Orthorhombic YCu2BiO2Se2 from first principles

This crystal was derived from YCu2BiO2Se2 (P4mm) by rearranging the Y and Bi atoms into a pattern of space group Cmm2.

Structure relaxed by HSE06 in the program VASP. Relaxed separately: r2SCAN (VASP).

Computing times, on virtual CPUs of a shared Intel Xeon server
Method | k-points | One run
HSE06 (VASP) | 2×2×2 | 25 min on 16 CPUs
r2SCAN (VASP) | 4×4×3 | 5.6 min on 16 CPUs
M11 (VASP) | 2×2×2 | 26 min on 16 CPUs
One run is the wall time to compute the 24-atom cell from scratch, at fixed geometry with those k-points, plus any analysis of its bands, orbitals and charges, which differs between methods. Semilocal runs correct the energies, forces and stresses of HSE06 (VASP) for a coarse k-mesh, and a single run's time leaves them out.

Spin-orbit coupling is left out of the properties listed below, though the crystal holds Bi. The HSE06 k-mesh is coarse, which can put its gap about 0.1 eV off.

{"space_group": "Cmm2 (No. 35)", "abc_angstrom": [5.505, 16.504, 8.88], "angles": [90, 90, 90], "sites": [["O", "8f", 0.2489, 0.0833, 0.1298], ["O", "4c", 0.25, 0.25, 0.1203], ["Cu", "8f", 0.2535, 0.0832, 0.6327], ["Cu", "4c", 0.25, 0.25, 0.6253], ["Se", "4e", 0, 0.1629, 0.4522], ["Se", "2b", 0, 0.5, 0.4506], ["Se", "4e", 0, 0.3301, 0.8111], ["Se", "2a", 0, 0, 0.8113], ["Y", "4e", 0, 0.1657, 0.995], ["Bi", "2b", 0, 0.5, 0.9965], ["Bi", "4e", 0, 0.3322, 0.2603], ["Y", "2a", 0, 0, 0.2619]]}

Property | Method and value
Band gap (eV) | HSE06 gives 2.05, r2SCAN gives 1.38
Formation energy (eV/atom) | HSE06 gives −1.461, r2SCAN gives −1.476
Volume per atom (Å³) | HSE06 gives 16.81, r2SCAN gives 16.82
Harmonic-mean electron mass (m_e) | r2SCAN gives 0.451

In HSE06 the gap is indirect. M11 typically makes a semiconductor's gap 4.2 eV too wide. The hybrid M11 in the program VASP disagrees on the band gap, giving 6.98 eV.

At 0 K, the machine-learned potential SevenNet-0 finds no imaginary vibration in a supercell of 48 atoms. In HSE06 another ordering, of space group Cmm2, lies 3 meV/atom lower.